Relaxed structures: MnCo2Si

Biaxial strain was applied to MnCo2Si in the (001) plane. Positive strain is tensile. The atoms and the rest of the lattice relaxed, so that the only stress is the imposed one.

MnCo2Si (Fm-3m), -1% biaxial strain in the (001) plane, spin-polarized, relaxed in r2SCAN:
{"group": "I4/mmm", "cell": {"a": 3.909, "c": 5.644}, "sites": [["Co", "4d", 0, 0.5, 0.25], ["Mn", "2a", 0, 0, 0], ["Si", "2b", 0, 0, 0.5]]}

MnCo2Si (Fm-3m), -1% biaxial strain in the (001) plane, spin-polarized, relaxed in PBEsol:
{"group": "I4/mmm", "cell": {"a": 3.892, "c": 5.625}, "sites": [["Co", "4d", 0, 0.5, 0.25], ["Mn", "2a", 0, 0, 0], ["Si", "2b", 0, 0, 0.5]]}

MnCo2Si (Fm-3m), -1% biaxial strain in the (001) plane, spin-polarized, relaxed in HSE06:
{"group": "I4/mmm", "cell": {"a": 3.919, "c": 5.652}, "sites": [["Co", "4d", 0, 0.5, 0.25], ["Mn", "2a", 0, 0, 0], ["Si", "2b", 0, 0, 0.5]]}

MnCo2Si (Fm-3m), -0.5% biaxial strain in the (001) plane, spin-polarized, relaxed in r2SCAN:
{"group": "I4/mmm", "cell": {"a": 3.929, "c": 5.614}, "sites": [["Co", "4d", 0, 0.5, 0.25], ["Mn", "2a", 0, 0, 0], ["Si", "2b", 0, 0, 0.5]]}

MnCo2Si (Fm-3m), -0.5% biaxial strain in the (001) plane, spin-polarized, relaxed in PBEsol:
{"group": "I4/mmm", "cell": {"a": 3.912, "c": 5.593}, "sites": [["Co", "4d", 0, 0.5, 0.25], ["Mn", "2a", 0, 0, 0], ["Si", "2b", 0, 0, 0.5]]}

MnCo2Si (Fm-3m), -0.5% biaxial strain in the (001) plane, spin-polarized, relaxed in HSE06:
{"group": "I4/mmm", "cell": {"a": 3.939, "c": 5.624}, "sites": [["Co", "4d", 0, 0.5, 0.25], ["Mn", "2a", 0, 0, 0], ["Si", "2b", 0, 0, 0.5]]}

MnCo2Si (Fm-3m), +0.5% biaxial strain in the (001) plane, spin-polarized, relaxed in r2SCAN:
{"group": "I4/mmm", "cell": {"a": 3.968, "c": 5.555}, "sites": [["Co", "4d", 0, 0.5, 0.25], ["Mn", "2a", 0, 0, 0], ["Si", "2b", 0, 0, 0.5]]}

MnCo2Si (Fm-3m), +0.5% biaxial strain in the (001) plane, spin-polarized, relaxed in PBEsol:
{"group": "I4/mmm", "cell": {"a": 3.951, "c": 5.529}, "sites": [["Co", "4d", 0, 0.5, 0.25], ["Mn", "2a", 0, 0, 0], ["Si", "2b", 0, 0, 0.5]]}

MnCo2Si (Fm-3m), +0.5% biaxial strain in the (001) plane, spin-polarized, relaxed in HSE06:
{"group": "I4/mmm", "cell": {"a": 3.978, "c": 5.574}, "sites": [["Co", "4d", 0, 0.5, 0.25], ["Mn", "2a", 0, 0, 0], ["Si", "2b", 0, 0, 0.5]]}

MnCo2Si (Fm-3m), +1% biaxial strain in the (001) plane, spin-polarized, relaxed in r2SCAN:
{"group": "I4/mmm", "cell": {"a": 3.988, "c": 5.527}, "sites": [["Co", "4d", 0, 0.5, 0.25], ["Mn", "2a", 0, 0, 0], ["Si", "2b", 0, 0, 0.5]]}

MnCo2Si (Fm-3m), +1% biaxial strain in the (001) plane, spin-polarized, relaxed in PBEsol:
{"group": "I4/mmm", "cell": {"a": 3.971, "c": 5.499}, "sites": [["Co", "4d", 0, 0.5, 0.25], ["Mn", "2a", 0, 0, 0], ["Si", "2b", 0, 0, 0.5]]}

MnCo2Si (Fm-3m), +1% biaxial strain in the (001) plane, spin-polarized, relaxed in HSE06:
{"group": "I4/mmm", "cell": {"a": 3.998, "c": 5.55}, "sites": [["Co", "4d", 0, 0.5, 0.25], ["Mn", "2a", 0, 0, 0], ["Si", "2b", 0, 0, 0.5]]}

MnCo2Si (Fm-3m), +1% biaxial strain in the (001) plane, other dimensions held, spin-polarized, relaxed in r2SCAN:
{"group": "I4/mmm", "cell": {"a": 3.988, "c": 5.584}, "sites": [["Co", "4d", 0, 0.5, 0.25], ["Mn", "2a", 0, 0, 0], ["Si", "2b", 0, 0, 0.5]]}

MnCo2Si (Fm-3m), +1% biaxial strain in the (001) plane, other dimensions held, spin-polarized, relaxed in PBEsol:
{"group": "I4/mmm", "cell": {"a": 3.971, "c": 5.56}, "sites": [["Co", "4d", 0, 0.5, 0.25], ["Mn", "2a", 0, 0, 0], ["Si", "2b", 0, 0, 0.5]]}

MnCo2Si (Fm-3m), +1% biaxial strain in the (001) plane, other dimensions held, spin-polarized, relaxed in HSE06:
{"group": "I4/mmm", "cell": {"a": 3.998, "c": 5.598}, "sites": [["Co", "4d", 0, 0.5, 0.25], ["Mn", "2a", 0, 0, 0], ["Si", "2b", 0, 0, 0.5]]}
